Relaxed structures: ThRu2Ge2

In ThRu2Ge2, every Ge atom was replaced by Si, Ga, Sn or Pb. Each began in the structure of ThRu2Ge2, and the atoms and the lattice relaxed within its symmetry.

ThRu2Ge2 (I4/mmm), relaxed in AM05 (VASP):
{"group": "I4/mmm", "cell": {"a": 4.245, "c": 9.896}, "sites": [["Ge", "4e", 0, 0, 0.3697], ["Ru", "4d", 0, 0.5, 0.25], ["Th", "2a", 0, 0, 0]]}

ThRu2Ge2 (I4/mmm), relaxed in MS2 (VASP):
{"group": "I4/mmm", "cell": {"a": 4.254, "c": 9.888}, "sites": [["Ge", "4e", 0, 0, 0.3697], ["Ru", "4d", 0, 0.5, 0.25], ["Th", "2a", 0, 0, 0]]}

ThRu2Si2 (I4/mmm), relaxed in r2SCAN (our DFT code):
{"group": "I4/mmm", "cell": {"a": 4.21, "c": 9.739}, "sites": [["Ru", "4d", 0, 0.5, 0.25], ["Si", "4e", 0, 0, 0.3664], ["Th", "2a", 0, 0, 0]]}

ThRu2Si2 (I4/mmm), relaxed in PBEsol (our DFT code):
{"group": "I4/mmm", "cell": {"a": 4.178, "c": 9.685}, "sites": [["Ru", "4d", 0, 0.5, 0.25], ["Si", "4e", 0, 0, 0.368], ["Th", "2a", 0, 0, 0]]}

ThRu2Si2 (I4/mmm), relaxed in AM05 (VASP):
{"group": "I4/mmm", "cell": {"a": 4.172, "c": 9.674}, "sites": [["Ru", "4d", 0, 0.5, 0.25], ["Si", "4e", 0, 0, 0.3684], ["Th", "2a", 0, 0, 0]]}

ThRu2Si2 (I4/mmm), relaxed in MS2 (VASP):
{"group": "I4/mmm", "cell": {"a": 4.184, "c": 9.649}, "sites": [["Ru", "4d", 0, 0.5, 0.25], ["Si", "4e", 0, 0, 0.3696], ["Th", "2a", 0, 0, 0]]}

ThRu2Ga2 (I4/mmm), relaxed in PBEsol (our DFT code):
{"group": "I4/mmm", "cell": {"a": 4.398, "c": 9.214}, "sites": [["Ga", "4e", 0, 0, 0.3666], ["Ru", "4d", 0, 0.5, 0.25], ["Th", "2a", 0, 0, 0]]}

ThRu2Ga2 (I4/mmm), relaxed in AM05 (VASP):
{"group": "I4/mmm", "cell": {"a": 4.391, "c": 9.216}, "sites": [["Ga", "4e", 0, 0, 0.3667], ["Ru", "4d", 0, 0.5, 0.25], ["Th", "2a", 0, 0, 0]]}

ThRu2Ga2 (I4/mmm), relaxed in MS2 (VASP):
{"group": "I4/mmm", "cell": {"a": 4.39, "c": 9.201}, "sites": [["Ga", "4e", 0, 0, 0.3667], ["Ru", "4d", 0, 0.5, 0.25], ["Th", "2a", 0, 0, 0]]}

ThRu2Sn2 (I4/mmm), unstable to distortion according to a learned potential, relaxed in PBEsol (our DFT code):
{"group": "I4/mmm", "cell": {"a": 4.483, "c": 10.498}, "sites": [["Ru", "4d", 0, 0.5, 0.25], ["Sn", "4e", 0, 0, 0.3687], ["Th", "2a", 0, 0, 0]]}

ThRu2Sn2 (I4/mmm), unstable to distortion according to a learned potential, relaxed in AM05 (VASP):
{"group": "I4/mmm", "cell": {"a": 4.476, "c": 10.487}, "sites": [["Ru", "4d", 0, 0.5, 0.25], ["Sn", "4e", 0, 0, 0.3678], ["Th", "2a", 0, 0, 0]]}

ThRu2Sn2 (I4/mmm), unstable to distortion according to a learned potential, relaxed in MS2 (VASP):
{"group": "I4/mmm", "cell": {"a": 4.486, "c": 10.479}, "sites": [["Ru", "4d", 0, 0.5, 0.25], ["Sn", "4e", 0, 0, 0.3678], ["Th", "2a", 0, 0, 0]]}

ThRu2Pb2 (I4/mmm), unstable to distortion according to a learned potential, relaxed in PBEsol (our DFT code):
{"group": "I4/mmm", "cell": {"a": 4.547, "c": 10.82}, "sites": [["Pb", "4e", 0, 0, 0.3696], ["Ru", "4d", 0, 0.5, 0.25], ["Th", "2a", 0, 0, 0]]}

ThRu2Pb2 (I4/mmm), unstable to distortion according to a learned potential, relaxed in AM05 (VASP):
{"group": "I4/mmm", "cell": {"a": 4.534, "c": 10.763}, "sites": [["Pb", "4e", 0, 0, 0.3683], ["Ru", "4d", 0, 0.5, 0.25], ["Th", "2a", 0, 0, 0]]}

ThRu2Pb2 (I4/mmm), unstable to distortion according to a learned potential, relaxed in MS2 (VASP):
{"group": "I4/mmm", "cell": {"a": 4.541, "c": 10.745}, "sites": [["Pb", "4e", 0, 0, 0.3684], ["Ru", "4d", 0, 0.5, 0.25], ["Th", "2a", 0, 0, 0]]}

ThRu2Sn2 (I4/mmm), held on the lattice of ThRu2Ge2, relaxed in r2SCAN (our DFT code):
{"group": "I4/mmm", "cell": {"a": 4.287, "c": 9.92}, "sites": [["Ru", "4d", 0, 0.5, 0.25], ["Sn", "4e", 0, 0, 0.3718], ["Th", "2a", 0, 0, 0]]}

ThRu2Sn2 (I4/mmm), held on the lattice of ThRu2Ge2, relaxed in PBEsol (our DFT code):
{"group": "I4/mmm", "cell": {"a": 4.249, "c": 9.886}, "sites": [["Ru", "4d", 0, 0.5, 0.25], ["Sn", "4e", 0, 0, 0.373], ["Th", "2a", 0, 0, 0]]}

ThRu2Sn2 (I4/mmm), held on the lattice of ThRu2Ge2, relaxed in AM05 (VASP):
{"group": "I4/mmm", "cell": {"a": 4.245, "c": 9.895}, "sites": [["Ru", "4d", 0, 0.5, 0.25], ["Sn", "4e", 0, 0, 0.372], ["Th", "2a", 0, 0, 0]]}

ThRu2Sn2 (I4/mmm), held on the lattice of ThRu2Ge2, relaxed in MS2 (VASP):
{"group": "I4/mmm", "cell": {"a": 4.253, "c": 9.888}, "sites": [["Ru", "4d", 0, 0.5, 0.25], ["Sn", "4e", 0, 0, 0.3719], ["Th", "2a", 0, 0, 0]]}
